Relaxed structures: Bi2FeAlO6

Shear strain was applied to Bi2FeAlO6 between [0001] and [11-20]. The strain is the decrease of the right angle between them, in hundredths of a radian. Only the atoms relaxed in the strained cells.

Bi2FeAlO6 (R3), +1.12% shear strain between [0001] and [11-20], spin-polarized, relaxed in PBEsol (VASP):
10
Lattice="-4.5344 -2.7625 1.5803 -4.5037 2.7119 1.5803 -4.519 -0.0253 -3.1607" pbc="T T T"
O -7.441 -1.26 -2.049
O -5.105 1.072 -1.029
O -5.103 -1.48 -0.446
Fe -10.526 -0.051 0.001
Bi -6.894 -0.025 0.004
Al -3.837 -0.019 -0.001
Bi -0.056 0.007 -0.004
O -7.41 2.338 -0.018
O -5.111 0.309 1.468
O -7.439 -1.22 2.075

Bi2FeAlO6 (R3), +2.25% shear strain between [0001] and [11-20], spin-polarized, relaxed in PBEsol (VASP):
10
Lattice="-4.5498 -2.7881 1.5803 -4.4882 2.6864 1.5803 -4.519 -0.0508 -3.1607" pbc="T T T"
O -7.452 -1.311 -2.047
O -5.103 1.038 -1.028
O -5.1 -1.515 -0.452
Fe -10.525 -0.103 0.003
Bi -6.893 -0.051 0.008
Al -3.836 -0.038 -0.001
Bi -0.055 0.015 -0.008
O -7.391 2.293 -0.014
O -5.116 0.278 1.464
O -7.448 -1.269 2.076

Bi2FeAlO6 (R3), +3.38% shear strain between [0001] and [11-20], spin-polarized, relaxed in PBEsol (VASP):
10
Lattice="-4.5653 -2.8136 1.5803 -4.4728 2.6608 1.5803 -4.519 -0.0764 -3.1607" pbc="T T T"
O -7.464 -1.362 -2.045
O -5.102 1.006 -1.027
O -5.097 -1.551 -0.458
Fe -10.523 -0.155 0.004
Bi -6.893 -0.077 0.011
Al -3.836 -0.057 -0.001
O -7.372 2.25 -0.01
O -5.121 0.245 1.46
Bi -4.62 -2.791 1.568
O -7.458 -1.318 2.077
